Crystal record: Ba3CdV2O9 (P-3m1)

The starting structure is that of Ba3CdNb2O9 (P-3m1), with Nb replaced by V.

Method
VASP relaxed the atoms and the lattice in PBE+U, with PBE PAW potentials (O, V_pv, Cd, Ba_sv_GW), a 520 eV cutoff, Gaussian smearing of 0.05 eV, U = 3.25 eV on V d and 5×5×3 k-points along the computed cell's own vectors. r2SCAN was run once at that geometry, with no U, from the same starting spins. The spins are collinear and spin–orbit coupling is left out, so no moment has an orbital part. An atom's moment is the part within a sphere round it, so the atoms' moments needn't add up to the cell's.

Computing times, on virtual CPUs of a shared Intel Xeon server
Method | k-points | Work | Runs | Total CPU time
PBE+U (VASP) | 5×5×3 | 1 cell of 15 atoms, relaxed | 3 | 20 min
r2SCAN (VASP) | 5×5×3 | 1 cell of 15 atoms, fixed geometry | 1 | 15 min
A total includes any relaxation, mostly from another method's geometry, and further runs for band edges, spin states, other properties or references, whose cells and meshes can differ.

A machine-learned potential finds that the relaxed structure, once disturbed, distorts and gains about 26 meV per atom or more. The PBE+U formation energy is against the pure elements, each relaxed by the same method but with no U on V. It includes the fitted corrections of Wang et al. (2021) that the Materials Project uses: −0.687 eV for each O and −1.700 eV for each V. In a test on known compounds, such values lay typically 0.05 eV per atom from measured enthalpies, and over 0.18 in one case of ten. It doesn't show whether the crystal is stable against other compounds.

Results
Net spin moment of the 15-atom cell: PBE+U gives 0.00 μB, r2SCAN gives 0.00 μB
Formation energy: PBE+U gives −2.678 eV/atom
Volume: PBE+U gives 13.84 Å³ per atom

In PBE+U the state given has no atom with a moment of 0.1 μB or more, and a gap at the computed k-points. Its spins started with sizes of 3 μB on V. The crystal was first relaxed from a start with parallel spins, and one other pattern of signs was then tried at that geometry. That ended with much the same moments as the first. An order that wasn't tried may lie lower. The relaxation kept the symmetry of the atoms and their starting spins. Any distortions of under 0.02 Å were then averaged out.

Structure
The crystal is trigonal (P-3m1). Its 15-atom cell in extended XYZ format, in Å:
15
Lattice="5.7748 0 0 -2.8874 5.0011 0 0 0 7.1888" pbc="T T T"
O -1.328 4.101 2.211
O 4.215 0.9 4.978
O 0 1.801 2.211
O 2.887 3.2 4.978
O 1.328 4.101 2.211
O 1.56 0.9 4.978
O 2.887 0 0
O -1.444 2.501 0
O 1.444 2.501 0
V 0 3.334 1.236
V 2.887 1.667 5.953
Cd 0 0 3.594
Ba 0 0 0
Ba 0 3.334 4.927
Ba 2.887 1.667 2.262

Spin moments in μB, in the same order of atoms:
PBE+U: 0.00 0.00 0.00 0.00 0.00 0.00 0.00 0.00 0.00 0.00 0.00 0.00 0.00 0.00 0.00
r2SCAN: 0.00 0.00 0.00 0.00 0.00 0.00 0.00 0.00 0.00 0.00 0.00 0.00 0.00 0.00 0.00